Relaxed structures: Sn2Si5Ge7

In Sn2Si5Ge7, one Si atom in 15 (site 3 of 5) was replaced by Al or Ga. All runs used one cell of 42 atoms, in which the atoms and the lattice relaxed.

Sn2Si5Ge7 (Cm), relaxed in r2SCAN:
{"group": "Cm", "cell": {"a": 6.985, "b": 4.032, "c": 23.27, "beta": 95.73}, "sites": [["Ge", "2a", 0.0347, 0, 0.1042], ["Ge", "2a", 0.1101, 0.5, 0.8304], ["Ge", "2a", 0.1785, 0, 0.5357], ["Ge", "2a", 0.2466, 0.5, 0.24], ["Ge", "2a", 0.3224, 0, 0.9671], ["Ge", "2a", 0.3905, 0.5, 0.6715], ["Ge", "2a", 0.4663, 0, 0.3989], ["Si", "2a", 0.0001, 0, 0.0003], ["Si", "2a", 0.144, 0, 0.4318], ["Si", "2a", 0.2124, 0.5, 0.1373], ["Si", "2a", 0.2877, 0, 0.8632], ["Si", "2a", 0.3563, 0.5, 0.5688], ["Sn", "2a", 0.0721, 0.5, 0.7162], ["Sn", "2a", 0.4282, 0, 0.2847]]}

Sn2Si5Ge7 (Cm), relaxed in PBEsol:
{"group": "Cm", "cell": {"a": 6.988, "b": 4.032, "c": 23.184, "beta": 95.75}, "sites": [["Ge", "2a", 0.0346, 0, 0.1038], ["Ge", "2a", 0.1104, 0.5, 0.8313], ["Ge", "2a", 0.1786, 0, 0.5358], ["Ge", "2a", 0.2464, 0.5, 0.2394], ["Ge", "2a", 0.3225, 0, 0.9676], ["Ge", "2a", 0.3903, 0.5, 0.671], ["Ge", "2a", 0.4666, 0, 0.3998], ["Si", "2a", 0.144, 0, 0.4316], ["Si", "2a", 0.2121, 0.5, 0.1362], ["Si", "2a", 0.2879, 0, 0.8634], ["Si", "2a", 0.356, 0.5, 0.5679], ["Si", "2a", 0.4999, 0.5, 0.9997], ["Sn", "2a", 0.0723, 0.5, 0.7169], ["Sn", "2a", 0.4285, 0, 0.2855]]}

Sn2Si5Ge7 (Cm), relaxed in r2SCAN+rVV10:
{"group": "Cm", "cell": {"a": 6.963, "b": 4.019, "c": 23.203, "beta": 95.73}, "sites": [["Ge", "2a", 0.0347, 0, 0.1042], ["Ge", "2a", 0.1101, 0.5, 0.8304], ["Ge", "2a", 0.1785, 0, 0.5357], ["Ge", "2a", 0.2466, 0.5, 0.24], ["Ge", "2a", 0.3224, 0, 0.9671], ["Ge", "2a", 0.3905, 0.5, 0.6715], ["Ge", "2a", 0.4663, 0, 0.3989], ["Si", "2a", 0.0001, 0, 0.0003], ["Si", "2a", 0.144, 0, 0.4317], ["Si", "2a", 0.2124, 0.5, 0.1372], ["Si", "2a", 0.2877, 0, 0.8632], ["Si", "2a", 0.3563, 0.5, 0.5687], ["Sn", "2a", 0.0721, 0.5, 0.7163], ["Sn", "2a", 0.4282, 0, 0.2848]]}

Al substituting for Si (site 3 of 5) in Sn2Si5Ge7 (Cm), 1 in 15, relaxed in r2SCAN:
42
Lattice="6.0408 -3.4877 0.0006 6.0395 3.4854 0.0003 -2.0119 1.1616 23.2872" pbc="T T T"
Si 6.041 -3.486 0.003
Si 4.026 -0.002 0.002
Si 8.055 -0.002 0.011
Ge 0 0.002 2.41
Ge 4.025 -0.002 2.411
Ge 8.056 -0.003 2.417
Si 4.028 -2.325 3.19
Si 2.013 1.161 3.189
Si 6.04 1.161 3.174
Ge 4.028 -2.325 5.573
Ge 2.013 1.161 5.573
Ge 6.039 1.162 5.55
Sn 6.041 -1.154 6.661
Sn 4.035 2.319 6.661
Sn 8.045 2.317 6.661
Ge 6.041 -1.153 9.306
Ge 4.036 2.318 9.305
Ge 8.044 2.317 9.306
Si 0.001 0.021 10.072
Si 4.009 -0.012 10.072
Si 8.073 -0.013 10.073
Ge 0 0.045 12.477
Ge 3.988 -0.024 12.477
Ge 8.093 -0.024 12.478
Si 4.028 -2.326 13.19
Si 2.014 1.161 13.19
Al 6.041 1.16 13.208
Ge 4.028 -2.325 15.598
Ge 2.014 1.161 15.598
Ge 6.041 1.16 15.657
Sn 2.016 -1.163 16.705
Sn 6.042 -1.165 16.706
Sn 4.027 2.323 16.705
Ge 2.025 -1.158 19.353
Ge 6.042 -1.176 19.354
Ge 4.018 2.328 19.352
Si 4.034 0.001 20.115
Si 8.051 0 20.116
Si 6.041 3.478 20.115
Ge 4.032 0.001 22.524
Ge 8.053 -0.001 22.524
Ge 6.041 3.481 22.524

Al substituting for Si (site 3 of 5) in Sn2Si5Ge7 (Cm), 1 in 15, relaxed in PBEsol:
42
Lattice="6.0308 -3.4819 0.0014 6.029 3.4788 0.0007 -2.0064 1.1584 23.2523" pbc="T T T"
Si 6.031 -3.48 0
Si 4.019 -0.002 -0.001
Si 8.042 -0.003 0.01
Ge 0 0.003 2.405
Ge 4.017 -0.003 2.406
Ge 8.043 -0.004 2.414
Si 4.022 -2.321 3.183
Si 2.01 1.158 3.182
Si 6.029 1.159 3.162
Ge 6.029 1.159 5.537
Ge 4.022 -2.321 5.566
Ge 2.01 1.158 5.565
Sn 6.032 -1.15 6.657
Sn 4.029 2.313 6.656
Sn 8.03 2.311 6.657
Ge 6.032 -1.15 9.296
Ge 4.031 2.312 9.296
Ge 8.03 2.311 9.296
Si 0.002 0.022 10.058
Si 4.002 -0.014 10.058
Si 8.062 -0.015 10.06
Ge 0.001 0.047 12.461
Ge 3.98 -0.026 12.461
Ge 8.083 -0.027 12.463
Si 4.023 -2.322 13.169
Si 2.011 1.158 13.169
Al 6.032 1.157 13.178
Ge 4.023 -2.322 15.574
Ge 2.012 1.158 15.574
Ge 6.033 1.157 15.627
Sn 2.014 -1.162 16.686
Sn 6.033 -1.164 16.687
Sn 4.022 2.318 16.684
Ge 2.024 -1.157 19.327
Ge 6.034 -1.176 19.328
Ge 4.013 2.323 19.325
Si 4.03 0.001 20.085
Si 8.039 -0.002 20.085
Si 6.033 3.469 20.085
Ge 4.027 0 22.49
Ge 8.041 -0.003 22.491
Ge 6.032 3.472 22.49

Al substituting for Si (site 3 of 5) in Sn2Si5Ge7 (Cm), 1 in 15, relaxed in r2SCAN+rVV10:
42
Lattice="6.0217 -3.4766 0.0007 6.0203 3.4742 0.0003 -2.0054 1.1578 23.223" pbc="T T T"
Si 6.022 -3.475 0.002
Si 4.013 -0.002 0.001
Si 8.03 -0.003 0.011
Ge 0 0.003 2.404
Ge 4.012 -0.002 2.404
Ge 8.03 -0.003 2.41
Si 4.015 -2.317 3.181
Si 2.007 1.157 3.18
Si 6.02 1.158 3.163
Ge 6.02 1.158 5.534
Ge 4.015 -2.317 5.558
Ge 2.007 1.157 5.558
Sn 6.022 -1.149 6.646
Sn 4.022 2.311 6.645
Sn 8.019 2.309 6.646
Ge 6.022 -1.149 9.28
Ge 4.024 2.31 9.28
Ge 8.019 2.309 9.28
Si 0.001 0.021 10.043
Si 3.996 -0.012 10.043
Si 8.048 -0.013 10.044
Ge 0.001 0.045 12.442
Ge 3.975 -0.024 12.443
Ge 8.068 -0.025 12.444
Si 4.016 -2.318 13.153
Si 2.008 1.157 13.153
Al 6.022 1.157 13.17
Ge 4.015 -2.318 15.554
Ge 2.008 1.157 15.554
Ge 6.022 1.156 15.612
Sn 2.01 -1.159 16.662
Sn 6.023 -1.162 16.663
Sn 4.014 2.316 16.661
Ge 2.019 -1.154 19.3
Ge 6.023 -1.172 19.3
Ge 4.005 2.321 19.298
Si 4.021 0.002 20.059
Si 8.025 0 20.059
Si 6.022 3.467 20.059
Ge 4.019 0.001 22.462
Ge 8.028 -0.001 22.462
Ge 6.021 3.469 22.462

Ga substituting for Si (site 3 of 5) in Sn2Si5Ge7 (Cm), 1 in 15, relaxed in r2SCAN:
42
Lattice="6.0367 -3.4853 0.0006 6.0354 3.483 0.0003 -2.0105 1.1608 23.2772" pbc="T T T"
Si 6.037 -3.484 0.002
Si 4.023 -0.002 0.002
Si 8.049 -0.002 0.009
Ge 0 0.002 2.409
Ge 4.022 -0.002 2.409
Ge 8.05 -0.002 2.414
Si 4.025 -2.323 3.188
Si 2.012 1.16 3.188
Si 6.036 1.16 3.174
Ge 4.025 -2.323 5.572
Ge 2.012 1.16 5.571
Ge 6.035 1.161 5.551
Sn 6.037 -1.154 6.662
Sn 4.031 2.318 6.662
Sn 8.041 2.316 6.662
Ge 6.037 -1.154 9.307
Ge 4.032 2.317 9.306
Ge 8.04 2.316 9.307
Si 0.001 0.018 10.072
Si 4.009 -0.01 10.072
Si 8.065 -0.011 10.073
Ge 0 0.029 12.478
Ge 4 -0.015 12.478
Ge 8.074 -0.016 12.479
Si 4.025 -2.324 13.194
Si 2.013 1.16 13.193
Ga 6.037 1.16 13.192
Ge 4.025 -2.324 15.596
Ge 2.013 1.16 15.596
Ge 6.037 1.159 15.621
Sn 6.038 -1.157 16.693
Sn 4.03 2.318 16.691
Sn 8.044 2.317 16.693
Ge 2.022 -1.158 19.341
Ge 6.038 -1.173 19.341
Ge 4.017 2.326 19.339
Si 4.03 0.001 20.103
Si 8.046 0 20.104
Si 6.037 3.477 20.103
Ge 4.028 0 22.512
Ge 8.048 -0.002 22.512
Ge 6.036 3.479 22.512

Ga substituting for Si (site 3 of 5) in Sn2Si5Ge7 (Cm), 1 in 15, relaxed in PBEsol:
42
Lattice="6.0264 -3.4793 0.0018 6.0246 3.4762 0.0009 -2.0036 1.1568 23.2433" pbc="T T T"
Si 6.027 -3.478 0
Si 4.016 -0.002 -0.001
Si 8.036 -0.003 0.008
Ge 0 0.003 2.404
Ge 4.015 -0.002 2.405
Ge 8.036 -0.004 2.412
Si 4.018 -2.319 3.182
Si 2.008 1.158 3.181
Si 6.025 1.158 3.163
Ge 6.025 1.158 5.539
Ge 4.019 -2.319 5.564
Ge 2.009 1.157 5.564
Sn 6.028 -1.151 6.659
Sn 4.026 2.312 6.658
Sn 8.026 2.31 6.659
Ge 6.028 -1.151 9.298
Ge 4.028 2.311 9.297
Ge 8.026 2.309 9.298
Si 0.002 0.018 10.058
Si 4.003 -0.012 10.059
Si 8.053 -0.013 10.061
Ge 0.002 0.028 12.462
Ge 3.994 -0.017 12.463
Ge 8.062 -0.018 12.465
Si 4.02 -2.321 13.173
Si 2.01 1.157 13.172
Ga 6.028 1.156 13.164
Ge 4.021 -2.321 15.574
Ge 2.012 1.156 15.573
Ge 6.03 1.155 15.59
Sn 6.03 -1.155 16.675
Sn 4.027 2.312 16.672
Sn 8.031 2.311 16.675
Ge 2.022 -1.158 19.315
Ge 6.031 -1.174 19.316
Ge 4.013 2.319 19.313
Si 4.027 -0.001 20.074
Si 8.035 -0.003 20.075
Si 6.029 3.467 20.074
Ge 4.025 -0.001 22.479
Ge 8.038 -0.004 22.48
Ge 6.029 3.469 22.479

Ga substituting for Si (site 3 of 5) in Sn2Si5Ge7 (Cm), 1 in 15, relaxed in r2SCAN+rVV10:
42
Lattice="6.0171 -3.474 0.0006 6.0157 3.4716 0.0003 -2.0039 1.157 23.2118" pbc="T T T"
Si 6.017 -3.473 0.001
Si 4.01 -0.002 0
Si 8.023 -0.002 0.008
Ge 0 0.002 2.402
Ge 4.009 -0.002 2.402
Ge 8.024 -0.003 2.408
Si 4.012 -2.316 3.179
Si 2.005 1.156 3.179
Si 6.016 1.157 3.164
Ge 6.015 1.157 5.535
Ge 4.012 -2.315 5.556
Ge 2.005 1.156 5.556
Sn 6.018 -1.15 6.647
Sn 4.018 2.31 6.646
Sn 8.014 2.308 6.647
Ge 6.018 -1.15 9.281
Ge 4.019 2.309 9.281
Ge 8.014 2.308 9.281
Si 0.001 0.017 10.043
Si 3.996 -0.01 10.044
Si 8.039 -0.011 10.045
Ge 0 0.028 12.443
Ge 3.987 -0.015 12.444
Ge 8.047 -0.016 12.444
Si 4.012 -2.316 13.156
Si 2.006 1.157 13.156
Ga 6.017 1.156 13.153
Ge 4.012 -2.316 15.552
Ge 2.006 1.157 15.552
Ge 6.017 1.156 15.574
Sn 6.018 -1.153 16.648
Sn 4.017 2.31 16.647
Sn 8.017 2.31 16.648
Ge 2.015 -1.154 19.286
Ge 6.018 -1.169 19.286
Ge 4.004 2.318 19.284
Si 4.017 0.001 20.045
Si 8.02 0 20.045
Si 6.017 3.465 20.045
Ge 4.015 0 22.448
Ge 8.022 -0.002 22.448
Ge 6.017 3.467 22.448
